Relaxed structures: FePtNi2

Superlattices of FePtNi2 and MnPtNi2 were built with (001) interfaces. Each has n planes of Fe and then n of Mn, and n was varied. Each stands free: its atoms and lattice relaxed, so the two kinds of layer share one in-plane lattice. The two pure crystals are given unstrained, in the same structure.

MnFePt2Ni4 (P-4m2), 1 + 1 superlattice, spin-polarized, relaxed in r2SCAN (VASP):
{"group": "P-4m2", "cell": {"a": 3.686, "c": 7.342}, "sites": [["Fe", "1c", 0.5, 0.5, 0.5], ["Mn", "1a", 0, 0, 0], ["Ni", "1b", 0.5, 0.5, 0], ["Ni", "1d", 0, 0, 0.5], ["Ni", "2g", 0, 0.5, 0.7423], ["Pt", "2g", 0, 0.5, 0.2545]]}

MnFePt2Ni4 (P-4m2), 1 + 1 superlattice, spin-polarized, relaxed in PBEsol (VASP):
{"group": "P-4m2", "cell": {"a": 3.632, "c": 7.26}, "sites": [["Fe", "1c", 0.5, 0.5, 0.5], ["Mn", "1a", 0, 0, 0], ["Ni", "1b", 0.5, 0.5, 0], ["Ni", "1d", 0, 0, 0.5], ["Ni", "2g", 0, 0.5, 0.7467], ["Pt", "2g", 0, 0.5, 0.2513]]}

MnFePt2Ni4 (P-4m2), 2 + 2 superlattice, spin-polarized, relaxed in r2SCAN (VASP):
{"group": "P-4m2", "cell": {"a": 3.69, "c": 14.646}, "sites": [["Fe", "2g", 0, 0.5, 0.6239], ["Mn", "2g", 0, 0.5, 0.127], ["Ni", "1a", 0, 0, 0], ["Ni", "1d", 0, 0, 0.5], ["Ni", "2f", 0.5, 0.5, 0.2542], ["Ni", "2g", 0, 0.5, 0.3766], ["Ni", "2g", 0, 0.5, 0.8741], ["Pt", "1b", 0.5, 0.5, 0], ["Pt", "1c", 0.5, 0.5, 0.5], ["Pt", "2e", 0, 0, 0.2539]]}

MnFePt2Ni4 (P-4m2), 2 + 2 superlattice, spin-polarized, relaxed in PBEsol (VASP):
{"group": "P-4m2", "cell": {"a": 3.631, "c": 14.501}, "sites": [["Fe", "2g", 0, 0.5, 0.6246], ["Mn", "2g", 0, 0.5, 0.1253], ["Ni", "1a", 0, 0, 0], ["Ni", "1d", 0, 0, 0.5], ["Ni", "2f", 0.5, 0.5, 0.2519], ["Ni", "2g", 0, 0.5, 0.3756], ["Ni", "2g", 0, 0.5, 0.8747], ["Pt", "1b", 0.5, 0.5, 0], ["Pt", "1c", 0.5, 0.5, 0.5], ["Pt", "2e", 0, 0, 0.2509]]}

MnPtNi2 (I-4m2), spin-polarized, not the ground state, relaxed in PBEsol (VASP):
{"group": "I-4m2", "cell": {"a": 3.634, "c": 7.248}, "sites": [["Mn", "2a", 0, 0, 0], ["Ni", "2b", 0, 0, 0.5], ["Ni", "2d", 0, 0.5, 0.75], ["Pt", "2c", 0, 0.5, 0.25]]}
